Relaxed structures: CaTa2O6

In CaTa2O6, every Ca atom was replaced by Mg, Cd or Ba. Each began in the structure of CaTa2O6, and the atoms and the lattice relaxed within its symmetry.

MgTa2O6 (C2/m), unstable to distortion according to a learned potential, relaxed in vdW-DF2 (VASP):
{"group": "C2/m", "cell": {"a": 10.069, "b": 3.828, "c": 6.806, "beta": 115.12}, "sites": [["Mg", "2a", 0, 0, 0], ["O", "4i", 0.0164, 0, 0.7101], ["O", "4i", 0.1523, 0.5, 0.0965], ["O", "4i", 0.1965, 0.5, 0.5685], ["Ta", "4i", 0.1814, 0, 0.6444]]}

CdTa2O6 (C2/m), relaxed in vdW-DF2 (VASP):
{"group": "C2/m", "cell": {"a": 10.254, "b": 3.869, "c": 7.248, "beta": 115.41}, "sites": [["Cd", "2a", 0, 0, 0], ["O", "4i", 0.0163, 0, 0.6908], ["O", "4i", 0.1633, 0.5, 0.1159], ["O", "4i", 0.1977, 0.5, 0.5645], ["Ta", "4i", 0.179, 0, 0.6308]]}

BaTa2O6 (C2/m), relaxed in vdW-DF2 (VASP):
{"group": "C2/m", "cell": {"a": 10.22, "b": 3.974, "c": 8.012, "beta": 112.48}, "sites": [["Ba", "2a", 0, 0, 0], ["O", "4i", 0.0085, 0, 0.6658], ["O", "4i", 0.1894, 0.5, 0.1552], ["O", "4i", 0.1971, 0.5, 0.5606], ["Ta", "4i", 0.1732, 0, 0.612]]}
